Computed properties of InGaAl2Se6 (Cm)

This crystal was built from GaAlO3 (Cm; itself made from Ga2O3 by substitution) by replacing 50% of the Ga by In in an ordered pattern, then replacing O by Se.

Method
The geometry is from PBE (VASP, 520 eV cutoff) under symmetry constraints. Single-point runs followed with the hybrid HSE06@PBE (GPAW). Values from the machine-learned potential MACE-MPA-0 follow a separate relaxation.

Computing times, on virtual CPUs of a shared server
Method | k-points | One run
PBE (VASP) | 7×4×7 | not given
revTPSS (VASP) | 7×4×7 | not given
HSE06@PBE (GPAW) | 4×2×4 | 7.7 min on 4 CPUs
MACE-MPA-0 | n/a | under 1 s on 1 CPU
One run is the wall time to compute the 10-atom cell from scratch, at fixed geometry with those k-points, plus any analysis of its bands, orbitals and charges, which differs between methods.

The cell's proportions changed by 22% as it relaxed.

Properties
Band gap (eV): PBE gives 0.77, HSE06@PBE gives 1.40
Formation energy (eV/atom): PBE gives −0.631, MACE-MPA-0 gives −0.649
Volume per atom (Å³): PBE gives 25.85, MACE-MPA-0 gives 26.57
Bulk modulus (GPa): MACE-MPA-0 gives 21
Harmonic-mean electron mass (m_e): PBE gives 0.168
Harmonic-mean hole mass (m_e): PBE gives 0.74

In PBE the gap is direct; the valence edge is mainly Se p.

Stability
At 0 K, MACE-MPA-0 finds no imaginary vibration in a supercell of 80 atoms.

Structure
The crystal is monoclinic (Cm). Its primitive cell in extended XYZ format, in Å:
10
Lattice="0.9156 -3.7046 0 -1.7319 -0.428 -7.1756 8.6195 4.0957 -0.3663" pbc="T T T"
Se 8.31 2.054 -2.535
Se -0.81 -2.166 -5.8
Se 1.979 0.489 -4.141
Se 5.792 -0.534 -3.405
Se 5.083 -0.709 -6.547
Se 3.001 0.742 -0.658
Al 5.613 1.387 -5.111
Al 0.176 0.044 -5.673
In 2.305 -1.396 -2.163
Ga 7.566 -0.095 -1.677